Relaxed structures: K3Mn2Cl7

In K3Mn2Cl7, every Mn atom was replaced by Fe, Co or Cd. Each began in the structure of K3Mn2Cl7, and the atoms and the lattice relaxed within its symmetry.

K3Cd2Cl7 (I4/mmm), held on the lattice of K3Mn2Cl7, relaxed in PBE (Quantum ESPRESSO):
{"group": "I4/mmm", "cell": {"a": 5.063, "c": 25.623}, "sites": [["Cd", "4e", 0, 0, 0.3955], ["Cl", "2b", 0, 0, 0.5], ["Cl", "4e", 0, 0, 0.2959], ["Cl", "8g", 0, 0.5, 0.0961], ["K", "2a", 0, 0, 0], ["K", "4e", 0, 0, 0.1796]]}
